Relaxed structures: HfPdAgIn

In HfPdAgIn, one In atom in 8 was replaced by Si, Zn or Cd. All runs used one cell of 32 atoms, in which the atoms and the lattice relaxed.

HfPdAgIn (F-43m), relaxed in r2SCAN+SOC:
{"group": "F-43m", "cell": {"a": 6.623}, "sites": [["Ag", "4c", 0.25, 0.25, 0.25], ["Hf", "4a", 0, 0, 0], ["In", "4b", 0, 0, 0.5], ["Pd", "4d", 0.25, 0.25, 0.75]]}

HfPdAgIn (F-43m), relaxed in HSE06:
{"group": "F-43m", "cell": {"a": 6.639}, "sites": [["Ag", "4c", 0.25, 0.25, 0.25], ["Hf", "4a", 0, 0, 0], ["In", "4b", 0, 0, 0.5], ["Pd", "4d", 0.25, 0.25, 0.75]]}

Si substituting for In in HfPdAgIn (F-43m), 1 in 8, relaxed in r2SCAN:
{"group": "F-43m", "cell": {"a": 13.206}, "sites": [["Ag", "16e", 0.1252, 0.1252, 0.3748], ["Ag", "16e", 0.1253, 0.1253, 0.8747], ["Hf", "4a", 0, 0, 0], ["Hf", "4b", 0, 0, 0.5], ["Hf", "24g", 0.0006, 0.25, 0.75], ["In", "4c", 0.25, 0.25, 0.25], ["In", "24f", 0, 0, 0.2526], ["Pd", "16e", 0.1246, 0.1246, 0.1246], ["Pd", "16e", 0.1364, 0.1364, 0.6364], ["Si", "4d", 0.25, 0.25, 0.75]]}

Si substituting for In in HfPdAgIn (F-43m), 1 in 8, relaxed in PBEsol:
{"group": "F-43m", "cell": {"a": 13.119}, "sites": [["Ag", "16e", 0.1249, 0.1249, 0.3751], ["Ag", "16e", 0.1261, 0.1261, 0.8739], ["Hf", "4a", 0, 0, 0], ["Hf", "4b", 0, 0, 0.5], ["Hf", "24g", 0.0001, 0.25, 0.25], ["In", "4c", 0.25, 0.25, 0.25], ["In", "24f", 0, 0, 0.2523], ["Pd", "16e", 0.1246, 0.1246, 0.1246], ["Pd", "16e", 0.1361, 0.1361, 0.6361], ["Si", "4d", 0.25, 0.25, 0.75]]}

Si substituting for In in HfPdAgIn (F-43m), 1 in 8, relaxed in r2SCAN+SOC:
{"group": "F-43m", "cell": {"a": 13.2}, "sites": [["Ag", "16e", 0.1252, 0.1252, 0.3748], ["Ag", "16e", 0.1254, 0.1254, 0.8746], ["Hf", "4a", 0, 0, 0], ["Hf", "4b", 0, 0, 0.5], ["Hf", "24g", 0.0006, 0.25, 0.75], ["In", "4c", 0.25, 0.25, 0.25], ["In", "24f", 0, 0, 0.2526], ["Pd", "16e", 0.1246, 0.1246, 0.1246], ["Pd", "16e", 0.1364, 0.1364, 0.6364], ["Si", "4d", 0.25, 0.25, 0.75]]}

Si substituting for In in HfPdAgIn (F-43m), 1 in 8, relaxed in HSE06:
{"group": "F-43m", "cell": {"a": 13.228}, "sites": [["Ag", "16e", 0.1252, 0.1252, 0.3748], ["Ag", "16e", 0.1257, 0.1257, 0.8743], ["Hf", "4a", 0, 0, 0], ["Hf", "4b", 0, 0, 0.5], ["Hf", "24g", 0.0006, 0.25, 0.75], ["In", "4c", 0.25, 0.25, 0.25], ["In", "24f", 0, 0, 0.2522], ["Pd", "16e", 0.1247, 0.1247, 0.1247], ["Pd", "16e", 0.1356, 0.1356, 0.6356], ["Si", "4d", 0.25, 0.25, 0.75]]}

Zn substituting for In in HfPdAgIn (F-43m), 1 in 8, relaxed in r2SCAN:
{"group": "F-43m", "cell": {"a": 13.205}, "sites": [["Ag", "16e", 0.1248, 0.1248, 0.3752], ["Ag", "16e", 0.1297, 0.1297, 0.8703], ["Hf", "4a", 0, 0, 0], ["Hf", "4b", 0, 0, 0.5], ["Hf", "24g", 0.0004, 0.25, 0.75], ["In", "4c", 0.25, 0.25, 0.25], ["In", "24f", 0, 0, 0.2493], ["Pd", "16e", 0.1246, 0.1246, 0.1246], ["Pd", "16e", 0.1275, 0.1275, 0.6275], ["Zn", "4d", 0.25, 0.25, 0.75]]}

Zn substituting for In in HfPdAgIn (F-43m), 1 in 8, relaxed in PBEsol:
{"group": "F-43m", "cell": {"a": 13.117}, "sites": [["Ag", "16e", 0.1247, 0.1247, 0.3753], ["Ag", "16e", 0.1296, 0.1296, 0.8704], ["Hf", "4a", 0, 0, 0], ["Hf", "4b", 0, 0, 0.5], ["Hf", "24g", 0.0003, 0.25, 0.75], ["In", "4c", 0.25, 0.25, 0.25], ["In", "24f", 0, 0, 0.2493], ["Pd", "16e", 0.1246, 0.1246, 0.1246], ["Pd", "16e", 0.1276, 0.1276, 0.6276], ["Zn", "4d", 0.25, 0.25, 0.75]]}

Zn substituting for In in HfPdAgIn (F-43m), 1 in 8, relaxed in r2SCAN+SOC:
{"group": "F-43m", "cell": {"a": 13.199}, "sites": [["Ag", "16e", 0.1248, 0.1248, 0.3752], ["Ag", "16e", 0.1297, 0.1297, 0.8703], ["Hf", "4a", 0, 0, 0], ["Hf", "4b", 0, 0, 0.5], ["Hf", "24g", 0.0004, 0.25, 0.75], ["In", "4c", 0.25, 0.25, 0.25], ["In", "24f", 0, 0, 0.2492], ["Pd", "16e", 0.1246, 0.1246, 0.1246], ["Pd", "16e", 0.1275, 0.1275, 0.6275], ["Zn", "4d", 0.25, 0.25, 0.75]]}

Zn substituting for In in HfPdAgIn (F-43m), 1 in 8, relaxed in HSE06:
{"group": "F-43m", "cell": {"a": 13.236}, "sites": [["Ag", "16e", 0.1249, 0.1249, 0.3751], ["Ag", "16e", 0.129, 0.129, 0.871], ["Hf", "4a", 0, 0, 0], ["Hf", "4b", 0, 0, 0.5], ["Hf", "24g", 0.0006, 0.25, 0.75], ["In", "4c", 0.25, 0.25, 0.25], ["In", "24f", 0, 0, 0.2493], ["Pd", "16e", 0.1247, 0.1247, 0.1247], ["Pd", "16e", 0.127, 0.127, 0.627], ["Zn", "4d", 0.25, 0.25, 0.75]]}

Cd substituting for In in HfPdAgIn (F-43m), 1 in 8, relaxed in r2SCAN:
{"group": "F-43m", "cell": {"a": 13.242}, "sites": [["Ag", "16e", 0.125, 0.125, 0.375], ["Ag", "16e", 0.1262, 0.1262, 0.8739], ["Cd", "4d", 0.25, 0.25, 0.75], ["Hf", "4a", 0, 0, 0], ["Hf", "4b", 0, 0, 0.5], ["Hf", "24g", 0.0004, 0.25, 0.75], ["In", "4c", 0.25, 0.25, 0.25], ["In", "24f", 0, 0, 0.2495], ["Pd", "16e", 0.1241, 0.1241, 0.6241], ["Pd", "16e", 0.1249, 0.1249, 0.1249]]}

Cd substituting for In in HfPdAgIn (F-43m), 1 in 8, relaxed in PBEsol:
{"group": "F-43m", "cell": {"a": 13.153}, "sites": [["Ag", "16e", 0.1251, 0.1251, 0.3749], ["Ag", "16e", 0.126, 0.126, 0.874], ["Cd", "4d", 0.25, 0.25, 0.75], ["Hf", "4a", 0, 0, 0], ["Hf", "4b", 0, 0, 0.5], ["Hf", "24g", 0.0006, 0.25, 0.75], ["In", "4c", 0.25, 0.25, 0.25], ["In", "24f", 0, 0, 0.2495], ["Pd", "16e", 0.1241, 0.1241, 0.6241], ["Pd", "16e", 0.1249, 0.1249, 0.1249]]}

Cd substituting for In in HfPdAgIn (F-43m), 1 in 8, relaxed in r2SCAN+SOC:
{"group": "F-43m", "cell": {"a": 13.236}, "sites": [["Ag", "16e", 0.125, 0.125, 0.375], ["Ag", "16e", 0.1261, 0.1261, 0.8739], ["Cd", "4d", 0.25, 0.25, 0.75], ["Hf", "4a", 0, 0, 0], ["Hf", "4b", 0, 0, 0.5], ["Hf", "24g", 0.0004, 0.25, 0.75], ["In", "4c", 0.25, 0.25, 0.25], ["In", "24f", 0, 0, 0.2495], ["Pd", "16e", 0.1241, 0.1241, 0.6241], ["Pd", "16e", 0.125, 0.125, 0.125]]}

Cd substituting for In in HfPdAgIn (F-43m), 1 in 8, relaxed in HSE06:
{"group": "F-43m", "cell": {"a": 13.271}, "sites": [["Ag", "16e", 0.1251, 0.1251, 0.3749], ["Ag", "16e", 0.1259, 0.1259, 0.8741], ["Cd", "4d", 0.25, 0.25, 0.75], ["Hf", "4a", 0, 0, 0], ["Hf", "4b", 0, 0, 0.5], ["Hf", "24g", 0.0005, 0.25, 0.75], ["In", "4c", 0.25, 0.25, 0.25], ["In", "24f", 0, 0, 0.2495], ["Pd", "16e", 0.1239, 0.1239, 0.6239], ["Pd", "16e", 0.125, 0.125, 0.125]]}
